Relaxed structures: HfZr2TiS8

Sheets with different numbers of (001) layers were taken from layered HfZr2TiS8, stacked as in the bulk. Indices refer to the conventional cell of the ordered crystal (Amm2). Each sheet stands free in vacuum, and its atoms and in-plane lattice relaxed.

HfZr2TiS8 (Amm2), relaxed in PBE+D3(BJ) (GPAW):
{"group": "Amm2", "cell": {"a": 3.575, "b": 9.961, "c": 14.833}, "sites": [["Hf", "2a", 0, 0, 0.5357], ["S", "2b", 0.5, 0, 0.1742], ["S", "2b", 0.5, 0, 0.4273], ["S", "2b", 0.5, 0, 0.6671], ["S", "2b", 0.5, 0, 0.9501], ["S", "4d", 0, 0.2341, 0.8171], ["S", "4d", 0, 0.2457, 0.0733], ["Ti", "2a", 0, 0, 0.0472], ["Zr", "4e", 0.5, 0.2497, 0.7088]]}

A sheet of HfZr2TiS8 (Amm2), 1 layer, relaxed in PBE+D3(BJ) (GPAW):
12
Lattice="9.8959 0 0 0 3.5804 0 0 0 18.7749" pbc="T T F"
S 2.445 0 6.46
S 7.451 0 6.46
Zr 2.478 1.79 8.075
Zr 7.418 1.79 8.075
S 0 1.79 8.717
S 4.948 1.79 8.674
S 2.517 0 10.101
S 7.379 0 10.101
Ti 4.948 0 10.555
Hf 0 0 10.694
S 4.948 1.79 12.001
S 0 1.79 12.3

A sheet of HfZr2TiS8 (Amm2), 2 layers, relaxed in PBE+D3(BJ) (GPAW):
24
Lattice="9.9261 0 0 0 3.5784 0 0 0 26.5525" pbc="T T F"
S 2.451 0 6.615
S 7.475 0 6.615
Zr 2.488 1.789 8.231
Zr 7.438 1.789 8.231
S 0 1.789 8.846
S 4.963 1.789 8.806
S 2.524 0 10.253
S 7.402 0 10.253
Ti 4.963 0 10.682
Hf 0 0 10.812
S 4.963 1.789 12.123
S 0 1.789 12.418
S 2.626 0 14.121
S 7.3 0 14.121
Zr 2.487 1.789 15.727
Zr 7.439 1.789 15.727
S 0 1.789 16.266
S 4.963 1.789 16.374
S 2.438 0 17.744
S 7.488 0 17.744
Ti 0 0 18.156
Hf 4.963 0 18.337
S 0 1.789 19.602
S 4.963 1.789 19.946
